Relaxed structures: In3Te2

In In3Te2, a fraction x of the In atoms was replaced by Ga. Every composition used one cell of 10 atoms with 6 of these sites, and the atoms and the lattice relaxed.

In3Te2 (C2/m), relaxed in r2SCAN (our DFT code):
{"group": "C2/m", "cell": {"a": 7.596, "b": 4.368, "c": 9.673, "beta": 105.24}, "sites": [["In", "2a", 0, 0, 0], ["In", "4i", 0.2017, 0, 0.6059], ["Te", "4i", 0.0961, 0.5, 0.7893]]}

In3Te2 (C2/m), relaxed in BEEF-vdW (VASP):
{"group": "C2/m", "cell": {"a": 7.8, "b": 4.502, "c": 10.055, "beta": 105.11}, "sites": [["In", "2a", 0, 0, 0], ["In", "4i", 0.2033, 0, 0.612], ["Te", "4i", 0.0954, 0.5, 0.7862]]}

In3Te2 (C2/m), relaxed in r2SCAN+SOC (our DFT code):
{"group": "C2/m", "cell": {"a": 7.596, "b": 4.369, "c": 9.674, "beta": 105.23}, "sites": [["In", "2a", 0, 0, 0], ["In", "4i", 0.2017, 0, 0.6056], ["Te", "4i", 0.0961, 0.5, 0.7893]]}

In3Te2 (C2/m), relaxed in HSE06 (our DFT code):
{"group": "C2/m", "cell": {"a": 7.587, "b": 4.361, "c": 9.743, "beta": 105.15}, "sites": [["In", "2a", 0, 0, 0], ["In", "4i", 0.2024, 0, 0.6078], ["Te", "4i", 0.0956, 0.5, 0.7874]]}

In3Te2 (C2/m), relaxed in LDA (CP2K):
{"group": "C2/m", "cell": {"a": 7.456, "b": 4.292, "c": 9.404, "beta": 105.37}, "sites": [["In", "2a", 0, 0, 0], ["In", "4i", 0.2008, 0, 0.6025], ["Te", "4i", 0.097, 0.5, 0.7916]]}

In5GaTe4 (C2/m), relaxed in PBEsol (our DFT code):
{"group": "C2/m", "cell": {"a": 18.229, "b": 4.282, "c": 7.432, "beta": 97.7}, "sites": [["Ga", "2a", 0, 0, 0], ["In", "2d", 0, 0.5, 0.5], ["In", "4i", 0.1956, 0, 0.3974], ["In", "4i", 0.1979, 0.5, 0.8993], ["Te", "4i", 0.0997, 0.5, 0.195], ["Te", "4i", 0.101, 0, 0.7046]]}

In5GaTe4 (C2/m), relaxed in LDA (CP2K):
{"group": "C2/m", "cell": {"a": 18.05, "b": 4.258, "c": 7.388, "beta": 97.81}, "sites": [["Ga", "2a", 0, 0, 0], ["In", "2d", 0, 0.5, 0.5], ["In", "4i", 0.1964, 0, 0.398], ["In", "4i", 0.1985, 0.5, 0.9], ["Te", "4i", 0.0999, 0.5, 0.1956], ["Te", "4i", 0.1013, 0, 0.7044]]}

InGa2Te2 (Cm), relaxed in r2SCAN (our DFT code):
{"group": "Cm", "cell": {"a": 7.254, "b": 4.175, "c": 9.181, "beta": 105.3}, "sites": [["Ga", "2a", 0.0009, 0, 0.0018], ["Ga", "2a", 0.2049, 0, 0.6146], ["In", "2a", 0.3019, 0.5, 0.4072], ["Te", "2a", 0.0944, 0.5, 0.7844], ["Te", "2a", 0.3978, 0, 0.1919]]}

InGa2Te2 (Cm), relaxed in PBEsol (our DFT code):
{"group": "Cm", "cell": {"a": 7.17, "b": 4.128, "c": 9.025, "beta": 105.33}, "sites": [["Ga", "2a", 0.2955, 0.5, 0.3878], ["Ga", "2a", 0.4999, 0.5, 0.001], ["In", "2a", 0.1979, 0, 0.5911], ["Te", "2a", 0.1026, 0.5, 0.8087], ["Te", "2a", 0.4041, 0, 0.2114]]}

InGa2Te2 (Cm), relaxed in BEEF-vdW (VASP):
{"group": "Cm", "cell": {"a": 7.456, "b": 4.312, "c": 9.574, "beta": 105.11}, "sites": [["Ga", "2a", 0.2938, 0.5, 0.3799], ["Ga", "2a", 0.4985, 0.5, 0.9958], ["In", "2a", 0.1998, 0, 0.6007], ["Te", "2a", 0.1009, 0.5, 0.8032], ["Te", "2a", 0.407, 0, 0.2203]]}

InGa2Te2 (Cm), relaxed in r2SCAN+SOC (our DFT code):
{"group": "Cm", "cell": {"a": 7.257, "b": 4.178, "c": 9.183, "beta": 105.3}, "sites": [["Ga", "2a", 0.0008, 0, 0.0017], ["Ga", "2a", 0.2048, 0, 0.6143], ["In", "2a", 0.302, 0.5, 0.4073], ["Te", "2a", 0.0946, 0.5, 0.7845], ["Te", "2a", 0.3979, 0, 0.1923]]}

InGa2Te2 (Cm), relaxed in LDA (CP2K):
{"group": "Cm", "cell": {"a": 7.134, "b": 4.115, "c": 8.95, "beta": 105.4}, "sites": [["Ga", "2a", 0.0001, 0, 0.9996], ["Ga", "2a", 0.2037, 0, 0.6106], ["In", "2a", 0.3028, 0.5, 0.4097], ["Te", "2a", 0.0958, 0.5, 0.7879], ["Te", "2a", 0.3976, 0, 0.1922]]}

InGa5Te4 (Cm), relaxed in PBEsol (our DFT code):
{"group": "Cm", "cell": {"a": 17.221, "b": 4.096, "c": 7.12, "beta": 97.85}, "sites": [["Ga", "2a", 0.0008, 0.5, 0.495], ["Ga", "2a", 0.1963, 0.5, 0.8889], ["Ga", "2a", 0.2016, 0, 0.4111], ["Ga", "2a", 0.298, 0.5, 0.6018], ["Ga", "2a", 0.4996, 0.5, 0.0046], ["In", "2a", 0.2942, 0, 0.0949], ["Te", "2a", 0.1043, 0, 0.7003], ["Te", "2a", 0.1072, 0.5, 0.2034], ["Te", "2a", 0.3978, 0, 0.79], ["Te", "2a", 0.4002, 0.5, 0.31]]}

InGa5Te4 (Cm), relaxed in LDA (CP2K):
{"group": "Cm", "cell": {"a": 17.097, "b": 4.082, "c": 7.086, "beta": 97.88}, "sites": [["Ga", "2a", 0.0006, 0.5, 0.4955], ["Ga", "2a", 0.197, 0.5, 0.8897], ["Ga", "2a", 0.2017, 0, 0.4106], ["Ga", "2a", 0.2978, 0.5, 0.6013], ["Ga", "2a", 0.4997, 0.5, 0.0039], ["In", "2a", 0.2939, 0, 0.0955], ["Te", "2a", 0.1047, 0, 0.7008], ["Te", "2a", 0.1071, 0.5, 0.2032], ["Te", "2a", 0.3975, 0, 0.7906], ["Te", "2a", 0.4, 0.5, 0.3089]]}

Ga3Te2 (C2/m), relaxed in r2SCAN (our DFT code) (doubtful: two programs disagree under PBEsol):
{"group": "C2/m", "cell": {"a": 7.111, "b": 4.094, "c": 8.862, "beta": 105.38}, "sites": [["Ga", "2a", 0, 0, 0], ["Ga", "4i", 0.2002, 0, 0.5965], ["Te", "4i", 0.0955, 0.5, 0.787]]}

Ga3Te2 (C2/m), relaxed in PBEsol (our DFT code) (doubtful: two programs disagree under PBEsol):
{"group": "C2/m", "cell": {"a": 7.029, "b": 4.06, "c": 8.707, "beta": 105.51}, "sites": [["Ga", "2a", 0, 0, 0], ["Ga", "4i", 0.1981, 0, 0.5925], ["Te", "4i", 0.0959, 0.5, 0.7882]]}
